Crystal record: WZr3S2Se6 (P3m1)

This crystal was built from WMo3S2Se6 (P3m1; itself made from MoSe2 by substitution) by replacing Mo by Zr.

How was it computed?
The geometry is from rVV10 (420 eV cutoff) under symmetry constraints.

Computing times, on virtual CPUs of a shared Intel Xeon (Granite Rapids) server
Method | k-points | One run
rVV10 | 12×12×2 | 2.7 min on 2 CPUs
HSEsol | 7×7×1 | 3.2 min on 4 CPUs
One run is the wall time to compute the 12-atom cell from scratch, at fixed geometry with those k-points, plus any analysis of its bands, orbitals and charges, which differs between methods.

The density of states is a broadened average over interpolated bands, and can be 20% or more from the value at the Fermi level itself. The orbitals' densities at the program's own Fermi level add up to more than the rVV10 density of states. Two such values in three are over 10% too low, and some by half. The formation energy's elemental references include the S8 molecule. The geometry comes from the rVV10 functional, which tends to make lattice constants too large, by up to about 3%.

Where are the atoms?
Trigonal, P3m1 (No. 156), with a = 3.597 Å, c = 25.709 Å
S 1c (2/3, 1/3, 0.3142), 1b (1/3, 2/3, 0.6840)
Se 1c (2/3, 1/3, 0.4430), 1b (1/3, 2/3, 0.1953), 1b (1/3, 2/3, 0.0600), 1c (2/3, 1/3, 0.9378), 1c (2/3, 1/3, 0.8025), 1b (1/3, 2/3, 0.5641)
Zr 1b (1/3, 2/3, 0.3734), 1c (2/3, 1/3, 0.1276), 1b (1/3, 2/3, 0.8702)
W 1c (2/3, 1/3, 0.6280)

What does the calculation predict?
Method | Formation energy (eV/atom) | Volume per atom (Å³) | Density of states within 0.4 eV of E_F (states/eV per atom)
rVV10 | −1.009 | 24.00 | 0.24

It has no band gap in rVV10, and the states at the Fermi level are mainly Zr d and Se p. The tight-binding model GFN1-xTB disagrees on the density of states within 0.4 eV of E_F, giving 0.42 states/eV per atom.